Relaxed structures from a DFT study of Zn on Zr's site in ZrO2 (P42/nmc)

They can include metastable forms and reference structures, such as a clean host or a free molecule. Learned potentials proposed many of the starting structures, and made any amorphous part.

A periodic cell (O40ZnZr19, charge +4, net moment 2 μB), relaxed in HSE06:
60
Lattice="3.6008 7.2017 -5.2272 3.6008 7.2017 5.2272 7.2017 -3.6008 -5.2272" pbc="T T T"
O 9.758 2.708 -8.068
O 10.005 6.183 -7.932
O 7.959 4.625 -7.654
Zr 6.22 4.423 -6.564
Zr 9.713 4.501 -6.638
O 5.945 6.337 -5.626
O 10.283 2.851 -5.525
O 13.468 9.993 -5.532
O 6.131 2.685 -5.423
O 10.029 6.159 -5.283
O 8.26 1.105 -5.072
O 8.071 4.483 -5.096
O 8.103 8.002 -5.095
O 11.965 7.93 -5.048
Zr 8.129 -0.64 -3.956
Zr 4.281 6.3 -4.025
Zr 11.678 9.799 -4.021
Zr 8.152 2.795 -3.859
Zr 8.291 6.252 -3.92
Zr 7.942 9.772 -3.858
Zr 4.642 2.914 -3.763
Zr 11.697 6.389 -3.636
O 6.294 6.271 -3.526
O 9.979 2.666 -2.933
O 9.881 9.883 -2.866
O 2.813 2.806 -2.767
O 6.396 2.905 -2.836
O 6.214 10.039 -2.781
O 9.917 6.393 -2.688
O 4.687 0.906 -2.456
O 8.028 1.017 -2.455
O 8.092 8.079 -2.457
O 8.144 11.722 -2.505
O 8.172 4.625 -2.363
O 4.576 4.657 -2.412
O 11.713 8.118 -2.396
O 4.501 7.735 -2.193
Zn 6.386 7.525 -1.781
Zr 6.304 11.897 -1.489
Zr 2.845 0.978 -1.422
Zr 9.905 8.23 -1.428
Zr 2.791 4.556 -1.29
Zr 6.364 0.7 -1.243
Zr 6.395 4.33 -1.221
Zr 9.905 4.736 -1.113
O 6.478 2.528 -0.261
O 6.33 6.17 -0.307
O 2.651 2.67 -0.167
O 9.666 6.638 -0.088
O 6.237 8.766 -0.137
O 7.787 11.59 0.124
O 4.552 4.325 0.164
O 8.118 4.488 0.273
O 7.456 8.393 0.455
O 0.544 1.066 0.592
O 5.148 8.268 0.583
Zr 4.616 6.112 1.169
Zr 8.036 6.279 1.337
O 6.267 6.475 2.369
O 4.499 8.371 3.126

A periodic cell (O40ZnZr19, charge +4, net moment 2 μB), relaxed in DD-RSH-CAM:
60
Lattice="3.6008 7.2017 -5.2272 3.6008 7.2017 5.2272 7.2017 -3.6008 -5.2272" pbc="T T T"
O 9.764 2.723 -8.085
O 10.002 6.179 -7.938
O 7.956 4.626 -7.632
Zr 6.21 4.422 -6.579
Zr 9.704 4.503 -6.626
O 5.971 6.337 -5.627
O 13.483 10.002 -5.552
O 6.116 2.688 -5.454
O 10.291 2.84 -5.544
O 10.014 6.165 -5.297
O 8.252 1.103 -5.065
O 8.087 4.469 -5.081
O 8.11 8.018 -5.075
O 11.972 7.931 -5.033
Zr 8.124 -0.637 -3.958
Zr 4.283 6.322 -4.031
Zr 11.681 9.795 -4.027
Zr 8.15 2.782 -3.86
Zr 8.279 6.253 -3.923
Zr 7.937 9.767 -3.853
Zr 4.636 2.93 -3.777
O 6.293 6.293 -3.555
Zr 11.698 6.396 -3.631
O 9.973 2.642 -2.953
O 6.392 2.912 -2.865
O 9.882 9.878 -2.89
O 2.811 2.808 -2.774
O 6.205 10.038 -2.794
O 9.915 6.396 -2.699
O 8.137 11.712 -2.498
O 4.671 0.899 -2.433
O 8.022 1.013 -2.445
O 4.574 4.64 -2.409
O 8.094 8.08 -2.449
O 11.72 8.119 -2.388
O 8.168 4.634 -2.349
O 4.504 7.713 -2.166
Zn 6.402 7.539 -1.742
Zr 6.298 11.908 -1.494
Zr 2.834 0.997 -1.422
Zr 9.906 8.228 -1.438
Zr 2.8 4.549 -1.296
Zr 6.35 0.7 -1.247
Zr 6.399 4.326 -1.231
Zr 9.902 4.749 -1.107
O 6.514 2.528 -0.292
O 6.325 6.153 -0.299
O 2.655 2.68 -0.18
O 9.657 6.64 -0.093
O 6.241 8.755 -0.103
O 7.796 11.609 0.129
O 4.558 4.314 0.173
O 8.126 4.489 0.293
O 7.447 8.383 0.48
O 0.555 1.076 0.579
O 5.153 8.268 0.604
Zr 4.619 6.096 1.161
Zr 8.031 6.267 1.353
O 6.258 6.449 2.377
O 4.499 8.383 3.133

A periodic cell (O40ZnZr19, charge +2, net moment 2 μB), relaxed in DD-RSH-CAM:
60
Lattice="3.6008 7.2017 -5.2272 3.6008 7.2017 5.2272 7.2017 -3.6008 -5.2272" pbc="T T T"
O 9.828 2.674 -8.128
O 8.045 4.504 -7.661
Zr 9.875 4.475 -6.708
Zr 6.346 4.417 -6.531
O 6.249 6.234 -5.61
O 10.343 2.862 -5.537
O 13.468 10.009 -5.523
O 6.292 2.737 -5.389
O 10.128 6.117 -5.356
O 8.154 4.409 -5.06
O 8.235 7.95 -4.891
O 11.83 8.074 -4.88
O 8.39 0.979 -4.847
Zr 8.058 6.122 -3.994
Zr 4.363 6.254 -4.021
Zr 11.636 9.981 -3.984
Zr 8.146 -0.898 -3.907
Zr 8.038 9.737 -3.886
Zr 8.072 2.684 -3.831
Zr 4.581 2.73 -3.733
Zr 11.508 6.588 -3.525
O 6.252 6.006 -3.099
O 9.931 2.596 -2.911
O 2.661 2.744 -2.9
O 6.293 10.214 -2.928
O 6.288 -0.883 -2.794
O 6.324 2.783 -2.798
O 9.869 9.846 -2.833
O 9.674 6.444 -2.706
O 4.484 8.095 -2.457
O 8.151 4.457 -2.37
O 8.211 11.83 -2.374
O 8.026 0.98 -2.269
O 4.472 4.459 -2.309
O 7.916 8.259 -2.301
O 4.521 0.969 -2.236
O 11.617 8.065 -2.164
Zn 6.224 7.51 -1.789
Zr 6.314 11.912 -1.478
Zr 2.595 0.861 -1.409
Zr 6.304 4.442 -1.292
Zr 9.623 8.183 -1.257
Zr 6.305 0.771 -1.184
Zr 2.732 4.476 -1.212
Zr 9.878 4.641 -1.24
O 6.125 9.512 -0.478
O 2.73 2.593 -0.276
O 6.125 6.255 -0.3
O 6.402 2.638 -0.225
O 9.954 6.399 -0.174
O 5.41 8.794 0.138
O 0.89 0.891 0.192
O 8.081 4.598 0.234
O 7.786 11.568 0.226
O 4.5 4.333 0.266
O 8.188 8.18 0.388
Zr 4.564 6.053 1.263
Zr 8.12 6.403 1.324
O 6.307 6.52 2.246
O 4.372 8.244 2.736
